Relaxed structures from a DFT study of Ta on Ge's site in GeSe2 (I-42d)

They can include metastable forms and reference structures, such as a clean host or a free molecule. Learned potentials proposed many of the starting structures, and made any amorphous part.

A periodic cell (Ge15Se32Ta, charge -4, atomic moments summing to 0.7 μB), relaxed in r2SCAN+rVV10:
48
Lattice="-11.5864 0 0 0 -11.5864 0 -5.7932 -5.7932 9.6418" pbc="T T T"
Ge -0.07 -5.867 0.035
Ge -5.676 -5.637 0.077
Se -4.448 -9.897 0.913
Se -1.266 -1.417 0.895
Se -7.214 -7.135 1.113
Se -10.138 -10.008 1.165
Se -1.442 -7.281 1.271
Se -10.252 -4.476 1.307
Se -4.303 -4.302 1.407
Se -7.066 -1.374 1.366
Ge -5.883 -8.667 2.333
Ge -11.716 -2.882 2.385
Ge -11.614 -8.664 2.792
Ge -5.584 -2.685 2.812
Se -13.493 -10.594 3.287
Se -3.823 -12.481 3.353
Se -10.156 -13.037 3.527
Se -9.814 -6.995 3.485
Se -7.377 -4.351 3.523
Se -4.35 -7.381 3.583
Se -7.245 -10.081 3.657
Se -13.152 -4.031 3.805
Ge -2.951 -9.01 4.657
Ge -8.636 -8.509 4.806
Ge -8.772 -2.936 4.753
Ge -3.129 -14.127 5.08
Se -12.98 -7.483 5.541
Se -7.288 -13.042 5.92
Se -10.099 -10.043 5.933
Se -10.234 -4.285 6.038
Se -7.19 -7.165 6.141
Se -12.927 -12.772 6.156
Se -4.365 -10.05 6.231
Se -4.805 -4.953 6.919
Ge -8.662 -11.513 7.136
Ge -14.45 -6.3 7.247
Ge -8.745 -5.708 7.237
Ge -14.397 -11.457 7.363
Se -13.038 -16.183 8.19
Se -15.894 -12.98 8.444
Se -10.078 -12.893 8.408
Se -7.193 -10.141 8.388
Se -10.151 -7.256 8.379
Se -7.54 -15.867 8.628
Se -13.028 -9.991 8.655
Se -15.511 -7.607 8.939
Ta -17.043 -5.698 9.28
Ge -11.589 -5.811 9.598

A periodic cell (Ge31Se64Ta, charge +1), relaxed in r2SCAN+rVV10:
96
Lattice="0 -11.5864 -9.6418 -11.5864 0 -9.6418 11.5864 0 -9.6418" pbc="T T T"
Ta -0.002 -11.585 -28.92
Se -1.432 -10.101 -25.303
Se -4.339 -10.152 -22.907
Se 1.454 -10.135 -22.906
Se -1.467 -7.241 -22.893
Ge 2.898 -5.792 -21.69
Se -1.449 -10.15 -20.491
Se -7.24 -10.147 -20.464
Se 4.338 -10.147 -20.495
Se -4.347 -7.233 -20.493
Se 1.454 -7.246 -20.499
Se -1.437 -4.364 -20.499
Ge 5.768 -11.582 -19.275
Ge -0.003 -5.82 -19.298
Ge 5.793 -5.794 -19.277
Se -10.143 -10.081 -18.063
Se -4.344 -10.132 -18.078
Se 1.439 -10.14 -18.08
Se 7.226 -10.149 -18.078
Se -7.234 -7.247 -18.091
Se -1.44 -7.244 -18.074
Se 4.354 -7.242 -18.077
Se 1.445 -4.351 -18.109
Se -4.352 -4.339 -18.096
Se -1.44 -1.512 -18.066
Ge -5.798 -8.693 -16.882
Ge -0.002 -8.699 -16.874
Ge 5.798 -8.683 -16.877
Ge 5.787 -2.908 -16.876
Ge 0.022 -2.995 -16.815
Se -7.256 -10.123 -15.673
Se -1.455 -10.132 -15.666
Se 4.344 -10.122 -15.684
Se -4.358 -7.248 -15.675
Se 1.43 -7.25 -15.659
Se 7.246 -7.248 -15.671
Se -7.233 -4.342 -15.679
Se 4.336 -4.343 -15.674
Se -4.333 -1.468 -15.671
Se 1.428 -1.49 -15.657
Se -10.125 -7.199 -15.634
Se -1.464 -4.392 -15.637
Ge -8.686 -8.682 -14.452
Ge -2.907 -8.686 -14.477
Ge 2.905 -8.677 -14.482
Ge -2.899 -2.909 -14.453
Ge 8.676 -8.684 -14.449
Ge 2.909 -2.907 -14.447
Se 1.488 -10.157 -13.274
Se -4.39 -10.118 -13.288
Se -1.467 -7.256 -13.255
Se -7.245 -7.232 -13.258
Se 4.342 -7.248 -13.259
Se -4.341 -4.353 -13.253
Se -10.12 -4.329 -13.251
Se 7.244 -4.337 -13.255
Se -7.198 -1.469 -13.288
Se -1.454 -1.452 -13.266
Se 4.337 -1.436 -13.268
Se 1.465 -4.347 -13.246
Ge 2.989 -11.568 -12.116
Ge 2.906 -5.801 -12.053
Ge 8.679 -5.791 -12.054
Ge -2.89 -0.003 -12.055
Ge 2.889 -0.002 -12.055
Ge 8.596 -0.022 -12.118
Ge -2.898 -5.797 -12.047
Se -1.502 -10.151 -10.865
Se 1.435 -7.228 -10.858
Se -1.456 -4.345 -10.852
Se -10.09 -1.434 -10.863
Se -4.343 -1.442 -10.856
Se 1.445 -1.44 -10.852
Se -4.341 -7.231 -10.837
Se -7.249 -4.357 -10.835
Se 4.342 -4.356 -10.848
Se 7.235 -1.442 -10.827
Ge 0.005 -5.77 -9.655
Ge 5.793 -5.794 -9.649
Ge -5.769 -0.006 -9.632
Ge 0 -0.001 -9.642
Se -1.443 -7.236 -8.463
Se -4.355 -4.344 -8.438
Se 1.442 -4.343 -8.435
Se 4.344 -1.455 -8.433
Se -7.227 -1.438 -8.432
Se -1.439 -1.447 -8.434
Ge -0.021 -8.597 -7.173
Ge 0.001 -2.893 -7.232
Ge 5.798 -2.898 -7.24
Se -1.435 -4.34 -6.021
Se -4.348 -1.468 -6.038
Se 1.452 -1.458 -6.023
Ge -2.905 -2.912 -4.84
Ge 2.908 -2.903 -4.835
Se -1.487 -1.43 -3.635

A periodic cell (Ge31Se64Ta, charge -1), relaxed in r2SCAN+rVV10:
96
Lattice="0 -11.5864 -9.6418 -11.5864 0 -9.6418 11.5864 0 -9.6418" pbc="T T T"
Se -1.432 -10.116 -25.35
Se -4.32 -10.154 -22.916
Se 1.457 -10.137 -22.935
Se -1.45 -7.272 -22.89
Ge -2.855 -11.577 -21.711
Ge 2.887 -11.578 -21.708
Ge -2.889 -5.821 -21.691
Ge 2.894 -5.787 -21.673
Se -7.252 -10.236 -20.565
Se -1.436 -10.134 -20.48
Se 4.319 -10.137 -20.49
Se 1.46 -7.257 -20.495
Se -4.335 -7.23 -20.466
Se -1.421 -4.391 -20.494
Ge -5.732 -11.553 -19.313
Ge 0.023 -11.563 -19.267
Ge 5.763 -11.581 -19.285
Ge -0.022 -5.866 -19.266
Ge 5.805 -5.81 -19.274
Se -1.33 -1.45 -18.241
Se -10.105 -10.073 -18.089
Se -4.315 -10.103 -18.089
Se 7.205 -10.12 -18.125
Se -1.446 -7.351 -18.118
Se -7.226 -7.247 -18.118
Se -4.338 -4.342 -18.075
Se 1.452 -10.154 -18.032
Se 4.355 -7.209 -18.05
Se 1.416 -4.498 -17.98
Ge -5.784 -8.672 -16.899
Ge -0.001 -2.922 -16.931
Ge 5.75 -8.719 -16.839
Ge 0.067 -8.645 -16.804
Se 1.455 -1.463 -15.752
Se -7.259 -10.102 -15.706
Se -4.325 -7.25 -15.686
Se 7.296 -7.266 -15.735
Se -7.231 -4.359 -15.717
Se -1.432 -4.335 -15.674
Se 4.382 -4.314 -15.684
Se -4.355 -1.446 -15.664
Se -1.398 -10.135 -15.648
Se 4.394 -10.08 -15.569
Se 1.55 -7.29 -15.649
Se -10.156 -7.211 -15.649
Ge -8.696 -8.669 -14.477
Ge -2.887 -8.714 -14.488
Ge 8.691 -8.695 -14.481
Ge -8.67 -2.929 -14.493
Ge -2.883 -2.891 -14.494
Ge 2.893 -2.878 -14.505
Ge 8.717 -2.906 -14.404
Ge 2.781 -8.852 -14.114
Se -4.399 -10.171 -13.383
Se 4.387 -7.081 -13.424
Se -7.273 -1.407 -13.358
Se -1.448 -7.28 -13.265
Se -7.261 -7.216 -13.275
Se 7.258 -4.376 -13.255
Se -4.303 -4.347 -13.272
Se -1.436 -1.441 -13.297
Se 4.32 -1.411 -13.309
Se -10.117 -4.331 -13.248
Se 1.495 -4.275 -13.226
Se 0.854 -10.747 -12.311
Ge -2.874 -5.809 -12.073
Ge 2.995 -5.764 -12.117
Ge 8.57 -0.003 -12.091
Ge -8.73 -0.291 -11.85
Se -4.324 -7.233 -10.851
Se 1.506 -7.213 -10.929
Se -1.43 -4.36 -10.874
Se 7.153 -1.462 -10.892
Se -4.292 -1.432 -10.853
Se 1.435 -1.429 -10.867
Se -7.213 -4.362 -10.85
Se 4.332 -4.31 -10.795
Se -1.822 -10.159 -10.607
Se -9.794 -1.744 -10.289
Ta 0.163 -11.5 -9.932
Ge 0.061 -5.789 -9.707
Ge 5.798 -5.768 -9.656
Se -1.405 -7.212 -8.491
Se -4.321 -4.34 -8.467
Se -1.425 -1.452 -8.453
Se 1.445 -4.33 -8.45
Se -7.131 -1.385 -8.385
Se 4.341 -1.438 -8.419
Ge 0 -8.643 -7.24
Ge -5.727 -2.894 -7.226
Ge -0.003 -2.892 -7.229
Ge 5.801 -2.887 -7.248
Se -1.422 -4.334 -5.99
Se -4.284 -1.472 -6.004
Se 1.475 -1.467 -6.043
Se -1.448 -1.433 -3.537

A periodic cell (Ge31Se64Ta, charge -3), relaxed in r2SCAN+rVV10:
96
Lattice="0 -11.5864 -9.6418 -11.5864 0 -9.6418 11.5864 0 -9.6418" pbc="T T T"
Se -1.488 -10.138 -25.347
Ge -2.908 -8.767 -24.127
Se 1.487 -10.074 -22.926
Se -1.471 -7.3 -22.912
Se -4.371 -10.138 -22.822
Ge 2.887 -11.546 -21.713
Ge 8.595 -11.517 -21.683
Ge -2.881 -5.851 -21.695
Se -7.236 -10.299 -20.632
Se -1.438 -10.158 -20.47
Se 4.321 -10.142 -20.456
Se -4.348 -7.238 -20.461
Se 1.473 -7.212 -20.481
Se -1.438 -4.394 -20.495
Ge -5.747 -11.56 -19.312
Ge 0.025 -11.568 -19.247
Ge -0.01 -5.829 -19.248
Se -10.038 -10.252 -18.436
Se -1.312 -1.51 -18.365
Se -4.337 -10.091 -18.097
Se 7.232 -10.122 -18.118
Se -7.239 -7.25 -18.144
Se -1.429 -7.331 -18.102
Se -4.322 -4.343 -18.096
Se 1.455 -10.151 -18.014
Se 4.383 -7.207 -18.042
Se 1.417 -4.491 -17.931
Ge -11.376 -8.715 -16.854
Ge -5.815 -8.674 -16.9
Ge -5.763 -2.903 -16.882
Ge -0.024 -2.866 -16.941
Ge 5.771 -8.728 -16.833
Ge 0.069 -8.64 -16.785
Se -7.226 -4.396 -15.76
Se -7.318 -10.051 -15.699
Se -1.429 -10.112 -15.653
Se 7.271 -7.283 -15.687
Se -4.35 -7.238 -15.708
Se 4.374 -4.282 -15.676
Se -4.304 -1.456 -15.694
Se 1.462 -1.423 -15.745
Se 4.384 -10.077 -15.576
Se 1.551 -7.298 -15.619
Se -1.4 -4.324 -15.637
Se -10.102 -7.051 -15.472
Ge -2.925 -8.696 -14.487
Ge -8.619 -2.948 -14.505
Ge -2.878 -2.905 -14.476
Ge 2.889 -2.838 -14.5
Ge -8.665 -8.541 -14.429
Ge 8.724 -2.902 -14.367
Ge 2.838 -8.819 -14.061
Se -4.422 -10.162 -13.402
Se 4.42 -6.992 -13.442
Se -7.19 -1.434 -13.431
Se -1.473 -7.24 -13.306
Se 7.258 -4.412 -13.267
Se -4.329 -4.332 -13.251
Se -1.45 -1.459 -13.255
Se 4.332 -1.399 -13.285
Se -10.063 -4.327 -13.243
Se 1.489 -4.255 -13.234
Se -7.17 -7.242 -13.123
Se 0.94 -10.845 -12.509
Ge -2.876 -5.789 -12.066
Ge 2.986 -5.742 -12.109
Ge -2.885 -0.003 -12.054
Ge -8.639 -5.759 -12.002
Ge -8.706 -0.407 -11.881
Se 1.505 -7.207 -10.937
Se -1.387 -4.369 -10.903
Se 1.448 -1.409 -10.861
Se 7.145 -1.448 -10.91
Se -4.284 -7.227 -10.814
Se -7.192 -4.327 -10.782
Se 4.334 -4.291 -10.785
Se -4.275 -1.453 -10.797
Se -1.732 -10.073 -10.679
Se -9.765 -1.946 -10.479
Ge 0.02 -5.84 -9.664
Ge 5.795 -5.764 -9.657
Ge -5.75 -5.801 -9.613
Ge 5.785 0 -9.628
Se 1.439 -4.32 -8.495
Se -1.365 -7.221 -8.396
Se -4.304 -4.349 -8.41
Se -1.423 -1.455 -8.428
Se -7.146 -1.37 -8.37
Se 4.361 -1.44 -8.397
Ge -5.728 -2.87 -7.218
Ge 0.004 -2.923 -7.228
Se -1.431 -4.339 -5.979
Se -4.284 -1.471 -5.974
Se 1.481 -1.51 -6.037
Se -1.45 -1.41 -3.52
Ta 0.197 -0.018 -0.485

A periodic cell (Ge31Se64Ta, charge -2, atomic moments summing to 0.7 μB), relaxed in r2SCAN+rVV10:
96
Lattice="0 -11.5864 -9.6418 -11.5864 0 -9.6418 11.5864 0 -9.6418" pbc="T T T"
Se -1.439 -10.121 -25.358
Se -4.331 -10.148 -22.908
Se 1.458 -10.124 -22.94
Se -1.458 -7.277 -22.908
Ge 2.884 -11.575 -21.721
Ge 8.575 -11.532 -21.681
Ge -2.884 -5.826 -21.697
Se -7.246 -10.26 -20.585
Se -1.435 -10.151 -20.492
Se 4.306 -10.143 -20.488
Se -4.345 -7.234 -20.483
Se 1.463 -7.243 -20.509
Se -1.417 -4.391 -20.507
Ge -5.737 -11.555 -19.317
Ge 0.02 -11.57 -19.264
Ge 5.764 -11.581 -19.288
Ge -0.01 -5.853 -19.267
Se -1.341 -1.479 -18.328
Se -10.128 -10.071 -18.174
Se -4.319 -10.101 -18.095
Se 7.212 -10.105 -18.149
Se -7.228 -7.258 -18.143
Se -1.437 -7.344 -18.122
Se 4.366 -7.199 -18.05
Se -4.333 -4.341 -18.099
Se 1.449 -10.155 -18.032
Se 1.415 -4.502 -17.962
Ge -0.035 -2.901 -16.952
Ge -5.79 -8.673 -16.904
Ge 5.759 -8.721 -16.85
Ge 0.064 -8.645 -16.801
Se 1.458 -1.46 -15.765
Se -7.27 -10.094 -15.709
Se 1.555 -7.297 -15.65
Se 7.292 -7.266 -15.734
Se -4.335 -7.244 -15.701
Se -7.226 -4.366 -15.745
Se 4.386 -4.306 -15.678
Se -4.334 -1.452 -15.69
Se -1.408 -10.123 -15.644
Se 4.394 -10.079 -15.582
Se -10.164 -7.194 -15.614
Se -1.419 -4.34 -15.645
Ge -2.907 -8.706 -14.484
Ge 8.69 -8.711 -14.497
Ge -8.691 -8.649 -14.477
Ge -8.638 -2.928 -14.499
Ge -2.887 -2.902 -14.496
Ge 2.889 -2.865 -14.514
Ge 8.72 -2.884 -14.376
Ge 2.794 -8.85 -14.102
Se -4.414 -10.162 -13.394
Se 4.39 -7.053 -13.438
Se -7.221 -1.417 -13.4
Se -1.467 -7.232 -13.31
Se 7.26 -4.393 -13.271
Se -10.095 -4.338 -13.273
Se -1.443 -1.445 -13.301
Se 4.326 -1.413 -13.306
Se -7.237 -7.234 -13.249
Se -4.333 -4.311 -13.247
Se 1.485 -4.273 -13.245
Se 0.896 -10.766 -12.356
Ge -2.888 -5.79 -12.085
Ge 2.986 -5.753 -12.127
Ge -2.867 0.001 -12.079
Ge -8.676 -5.782 -12.041
Ge -8.714 -0.347 -11.858
Se -4.318 -7.227 -10.858
Se 1.498 -7.205 -10.942
Se -1.42 -4.357 -10.896
Se 7.125 -1.455 -10.914
Se 1.431 -1.424 -10.877
Se -7.21 -4.35 -10.849
Se 4.333 -4.304 -10.804
Se -4.291 -1.437 -10.85
Se -1.766 -10.054 -10.706
Se -9.79 -1.818 -10.377
Ta 0.163 -11.533 -9.993
Ge 0.046 -5.795 -9.704
Ge 5.796 -5.768 -9.667
Ge -5.774 -5.801 -9.641
Se -1.406 -7.192 -8.461
Se -4.313 -4.347 -8.455
Se 1.441 -4.323 -8.467
Se -1.434 -1.453 -8.448
Se -7.129 -1.4 -8.399
Se 4.341 -1.435 -8.414
Ge 0.032 -8.657 -7.25
Ge 5.81 -2.89 -7.261
Ge -5.722 -2.888 -7.224
Ge -0.004 -2.897 -7.229
Se -1.434 -4.318 -5.983
Se -4.289 -1.466 -5.989
Se 1.473 -1.484 -6.036
Se -1.459 -1.407 -3.511

A periodic cell (Ge31Se64Ta, atomic moments summing to 0.7 μB), relaxed in r2SCAN+rVV10:
96
Lattice="0 -11.5864 -9.6418 -11.5864 0 -9.6418 11.5864 0 -9.6418" pbc="T T T"
Se -1.429 -10.076 -25.311
Se -4.333 -10.131 -22.895
Se 1.468 -10.134 -22.913
Se -1.464 -7.231 -22.887
Ge 8.599 -11.562 -21.737
Se -7.207 -10.145 -20.489
Se -1.443 -10.148 -20.494
Se 4.331 -10.147 -20.484
Se -4.345 -7.23 -20.491
Se 1.455 -7.242 -20.51
Se -1.434 -4.356 -20.49
Ta -11.585 -11.584 -19.28
Ge -5.768 -11.582 -19.275
Ge 0.007 -5.816 -19.295
Se -4.343 -10.13 -18.065
Se 1.44 -10.139 -18.074
Se 7.233 -10.148 -18.08
Se -1.434 -7.253 -18.083
Se -7.233 -7.244 -18.096
Se 4.36 -7.241 -18.077
Se 1.443 -4.378 -18.079
Se -4.348 -4.334 -18.102
Se -10.132 -10.092 -18.032
Se -1.448 -1.491 -18.03
Ge -5.796 -8.68 -16.879
Ge 0.003 -8.693 -16.865
Ge 5.806 -8.684 -16.879
Ge -5.785 -2.902 -16.879
Ge 5.784 -2.901 -16.878
Ge -0.019 -2.995 -16.83
Se -7.254 -10.104 -15.67
Se -1.451 -10.122 -15.655
Se 4.355 -10.122 -15.685
Se -4.342 -7.231 -15.7
Se 1.453 -7.247 -15.67
Se 7.242 -7.242 -15.666
Se -7.242 -4.35 -15.701
Se 4.344 -4.343 -15.671
Se -4.328 -1.48 -15.667
Se 1.43 -1.51 -15.666
Se -10.138 -7.165 -15.579
Se -1.448 -4.423 -15.586
Ge -8.682 -8.657 -14.452
Ge -2.926 -8.684 -14.475
Ge 2.913 -8.684 -14.475
Ge 8.689 -8.677 -14.453
Ge -8.654 -2.897 -14.474
Ge -2.896 -2.927 -14.454
Ge 2.902 -2.909 -14.453
Se 1.515 -10.151 -13.26
Se -4.416 -10.131 -13.337
Se -1.482 -7.254 -13.255
Se 4.345 -7.238 -13.259
Se -10.098 -4.326 -13.254
Se 7.247 -4.342 -13.256
Se 4.338 -1.452 -13.257
Se -7.164 -1.449 -13.338
Se -1.462 -1.448 -13.276
Se -7.229 -7.242 -13.229
Se -4.35 -4.336 -13.224
Se 1.469 -4.35 -13.239
Ge -8.593 -0.02 -12.094
Ge -2.889 0.001 -12.059
Ge 2.894 -0.001 -12.059
Ge -8.677 -5.788 -12.045
Ge -2.905 -5.795 -12.043
Ge 2.905 -5.803 -12.043
Ge 8.685 -5.784 -12.046
Se -1.483 -10.134 -10.898
Se -1.453 -4.342 -10.86
Se -10.1 -1.446 -10.898
Se 1.445 -1.438 -10.855
Se 7.212 -1.437 -10.851
Se -4.338 -7.233 -10.827
Se 1.436 -7.229 -10.847
Se 4.343 -4.354 -10.843
Se -7.247 -4.349 -10.825
Se -4.33 -1.437 -10.844
Ge -5.791 -5.791 -9.637
Ge 0.001 -5.767 -9.649
Ge 5.796 -5.791 -9.647
Ge 0.004 0.001 -9.642
Ge 5.775 0.001 -9.635
Se -1.436 -7.201 -8.43
Se -4.356 -4.34 -8.437
Se 1.44 -4.327 -8.441
Se -7.228 -1.432 -8.435
Se -1.434 -1.44 -8.428
Se 4.35 -1.447 -8.419
Ge 0.024 -8.592 -7.187
Ge 0.001 -2.89 -7.221
Se -1.453 -4.336 -6.031
Se -4.354 -1.463 -6.04
Se 1.452 -1.461 -6.009
Ge -2.908 -2.898 -4.833
Se -1.509 -1.427 -3.624

A periodic cell (Ge31Se64Ta, charge -5), relaxed in r2SCAN+rVV10:
96
Lattice="0 -11.5864 -9.6418 -11.5864 0 -9.6418 11.5864 0 -9.6418" pbc="T T T"
Ge -0.035 -8.745 -26.011
Se -1.881 -10.685 -25.79
Ge -2.801 -9.127 -24.364
Se -0.994 -7.74 -23.838
Se 1.378 -9.964 -23.003
Se -4.297 -10.067 -22.736
Ge -2.659 -6.075 -21.883
Ge 2.785 -11.476 -21.819
Ge 8.569 -11.563 -21.655
Ge 2.859 -5.802 -21.568
Se -7.238 -10.315 -20.618
Se 4.238 -10.151 -20.513
Se -4.374 -7.209 -20.482
Se -1.486 -10.145 -20.407
Se 1.367 -7.227 -20.407
Se -1.548 -4.402 -20.359
Ge -5.772 -11.568 -19.261
Ge -5.757 -5.795 -19.299
Ge 0.006 -11.556 -19.225
Ge -0.088 -5.771 -19.2
Ge 5.768 -5.815 -19.2
Se -1.317 -1.578 -18.368
Se -10.151 -10.2 -18.238
Se 7.063 -10.129 -18.218
Se -7.255 -7.238 -18.124
Se -4.362 -10.112 -18.041
Se -1.45 -7.347 -18.045
Se 4.302 -7.215 -18
Se -4.4 -4.299 -18.047
Se 1.436 -10.188 -17.941
Se 1.391 -4.528 -17.825
Ge -5.853 -8.665 -16.886
Ge -0.039 -2.88 -16.897
Ge 5.687 -8.766 -16.815
Ge -5.859 -2.92 -16.76
Ge 5.842 -2.871 -16.809
Ge 0.039 -8.653 -16.742
Se -9.713 -6.9 -15.81
Se -7.413 -4.498 -15.767
Se -4.285 -1.361 -15.767
Se 7.291 -7.477 -15.669
Se -4.375 -7.246 -15.677
Se 1.407 -1.419 -15.692
Se -1.444 -10.13 -15.585
Se 4.309 -10.129 -15.558
Se -7.266 -10.041 -15.589
Se 1.519 -7.329 -15.551
Se -1.454 -4.282 -15.588
Se 4.36 -4.29 -15.632
Ge -2.961 -8.707 -14.454
Ge -8.674 -8.448 -14.481
Ge 2.845 -2.86 -14.483
Ge -2.932 -2.817 -14.473
Ge -8.739 -3.051 -14.448
Ge 8.647 -2.952 -14.302
Ge 2.824 -8.848 -14.009
Se 4.402 -7.011 -13.426
Se -7.286 -1.506 -13.411
Se -4.44 -10.17 -13.336
Se -1.535 -7.24 -13.254
Se -4.386 -4.291 -13.279
Se 4.262 -1.389 -13.292
Se 1.462 -4.286 -13.213
Se -10.182 -4.357 -13.11
Se 7.275 -4.387 -13.11
Se -1.479 -1.498 -13.145
Se -7.223 -7.264 -13.008
Se 0.907 -10.813 -12.389
Ge -2.946 -5.75 -12.059
Ge 2.974 -5.761 -12.077
Ge -2.913 -0.013 -11.99
Ge -8.733 -0.413 -11.839
Se 1.484 -7.235 -10.924
Se -1.406 -4.406 -10.886
Se 7.076 -1.476 -10.921
Se 1.392 -1.362 -10.917
Se -4.349 -7.201 -10.811
Se -7.273 -4.351 -10.72
Se 4.29 -4.321 -10.737
Se -4.306 -1.467 -10.738
Se -1.806 -10.117 -10.596
Se -9.807 -1.903 -10.397
Ta 0.179 -11.552 -9.996
Ge 5.64 -0.055 -9.669
Ge -0.031 -5.919 -9.617
Se 1.368 -4.302 -8.534
Se -1.389 -7.299 -8.368
Se -4.35 -4.387 -8.354
Se 4.267 -1.475 -8.378
Se -1.448 -1.443 -8.405
Se -7.171 -1.391 -8.331
Ge -0.062 -2.957 -7.203
Se 1.411 -1.562 -5.982
Se -4.28 -1.476 -5.96
Se -1.478 -4.368 -5.936
Se -1.493 -1.421 -3.516

A periodic cell (Ge31Se64Ta, charge -4, atomic moments summing to 0.7 μB), relaxed in r2SCAN+rVV10:
96
Lattice="0 -11.5864 -9.6418 -11.5864 0 -9.6418 11.5864 0 -9.6418" pbc="T T T"
Ge 0.026 -8.679 -26.166
Se -1.749 -10.449 -25.466
Ge -2.922 -8.95 -24.117
Se 1.434 -9.994 -23.021
Se -1.418 -7.44 -22.99
Se -4.36 -10.158 -22.665
Ge 2.825 -11.465 -21.754
Ge -2.813 -5.978 -21.723
Ge 8.583 -11.571 -21.611
Ge 2.926 -5.798 -21.526
Se -7.222 -10.352 -20.544
Se 4.31 -10.147 -20.484
Se -4.325 -7.269 -20.455
Se -1.414 -4.497 -20.498
Se 1.494 -7.29 -20.363
Se -1.444 -10.155 -20.34
Ge 0.04 -11.58 -19.172
Ge -0.011 -5.894 -19.186
Ge 5.837 -5.823 -19.185
Ge -5.69 -5.718 -19.25
Se -1.318 -1.467 -18.31
Se 7.145 -10.116 -18.222
Se -7.159 -7.284 -18.209
Se -10.149 -10.019 -18.057
Se -4.305 -10.135 -18.002
Se -1.442 -7.358 -18.012
Se 4.378 -7.207 -17.958
Se -4.34 -4.299 -17.981
Se 1.474 -10.201 -17.907
Se 1.403 -4.516 -17.904
Ge -5.777 -8.659 -16.87
Ge -0.058 -2.906 -16.907
Ge 5.749 -8.792 -16.806
Ge 5.888 -2.926 -16.771
Ge 0.089 -8.65 -16.721
Ge -5.788 -2.908 -16.535
Se -9.794 -6.913 -15.755
Se -7.527 -4.664 -15.803
Se -4.004 -1.219 -15.819
Se -4.311 -7.237 -15.666
Se 1.456 -1.463 -15.735
Se -7.248 -10.014 -15.616
Se 7.285 -7.402 -15.637
Se 1.586 -7.295 -15.594
Se 4.384 -4.317 -15.586
Se -1.37 -10.114 -15.533
Se 4.37 -10.122 -15.516
Se -1.411 -4.287 -15.526
Ge -8.637 -8.461 -14.454
Ge 2.872 -2.856 -14.462
Ge -2.848 -2.736 -14.459
Ge -2.919 -8.708 -14.42
Ge -8.666 -3.141 -14.442
Ge 8.774 -2.949 -14.321
Ge 2.804 -8.856 -14.035
Se 4.392 -7.068 -13.369
Se -7.194 -1.588 -13.438
Se -4.398 -10.2 -13.342
Se -4.365 -4.2 -13.3
Se 4.278 -1.354 -13.286
Se -1.518 -7.202 -13.247
Se 7.33 -4.491 -13.248
Se 1.495 -4.282 -13.181
Se -1.39 -1.484 -13.056
Se -7.184 -7.265 -13.008
Se -10.13 -4.329 -13.001
Se 0.937 -10.822 -12.257
Ge -2.943 -5.691 -12.096
Ge 3 -5.756 -12.048
Ge -2.859 -0.028 -11.927
Ge -8.67 -0.467 -11.84
Se 1.502 -7.223 -10.898
Se -1.418 -4.361 -10.876
Se 7.104 -1.498 -10.89
Se 1.446 -1.362 -10.871
Se -4.297 -7.181 -10.838
Se -1.753 -10.1 -10.67
Se -7.207 -4.35 -10.682
Se 4.357 -4.305 -10.745
Se -4.26 -1.49 -10.687
Se -9.748 -1.827 -10.246
Ta 0.253 -11.522 -9.886
Ge -0.028 -5.878 -9.653
Ge 5.68 -0.087 -9.606
Ge -5.732 -0.009 -9.572
Se 1.4 -4.328 -8.537
Se -1.386 -7.271 -8.366
Se -1.411 -1.472 -8.363
Se -4.282 -4.411 -8.317
Se 4.349 -1.501 -8.311
Se -7.116 -1.423 -8.267
Ge 0.015 -2.955 -7.184
Se -1.407 -4.392 -5.946
Se 1.471 -1.6 -5.924
Se -4.253 -1.52 -5.899
Se -1.446 -1.448 -3.446

A periodic cell (Ge15Se32Ta, atomic moments summing to 0.7 μB), relaxed in r2SCAN+rVV10:
48
Lattice="-11.5864 0 0 0 -11.5864 0 -5.7932 -5.7932 9.6418" pbc="T T T"
Ge -5.777 -11.596 0.031
Ge -11.588 -5.851 0.013
Ta -11.38 -11.834 0.459
Se -1.746 -1.737 0.853
Se -10.093 -9.814 1.104
Se -4.326 -10.173 1.248
Se -1.45 -7.278 1.239
Se -7.189 -7.23 1.184
Se -4.286 -4.353 1.16
Se -10.251 -4.392 1.291
Se -7.177 -1.479 1.257
Ge -11.885 -2.969 2.287
Ge -5.779 -8.689 2.404
Ge -5.718 -2.948 2.417
Ge -11.549 -8.579 2.534
Se -10.614 -12.681 2.901
Se -4.28 -13.089 3.641
Se -7.284 -10.08 3.596
Se -4.32 -7.258 3.602
Se -7.168 -4.35 3.622
Se -12.947 -10.127 3.678
Se -10.171 -7.153 3.813
Se -13.042 -4.416 3.767
Ge -8.669 -14.37 4.679
Ge -14.46 -8.684 4.824
Ge -8.662 -8.643 4.893
Ge -14.512 -2.958 4.907
Se -7.165 -13.045 6.017
Se -10.084 -10.192 6.006
Se -4.311 -10.154 6.002
Se -13.029 -7.199 6.019
Se -13.036 -13.102 6.087
Se -7.194 -7.272 6.139
Se -4.387 -4.377 6.136
Se -10.007 -4.284 6.063
Ge -14.458 -11.586 7.234
Ge -8.634 -11.646 7.196
Ge -14.457 -5.791 7.278
Ge -8.61 -5.741 7.303
Se -10.206 -7.19 8.326
Se -10.132 -13.052 8.395
Se -15.922 -13.04 8.41
Se -7.223 -10.214 8.438
Se -13.039 -15.937 8.505
Se -13.042 -10.141 8.465
Se -15.785 -7.332 8.557
Se -7.066 -16.133 8.691
Ge -11.537 -11.581 9.613
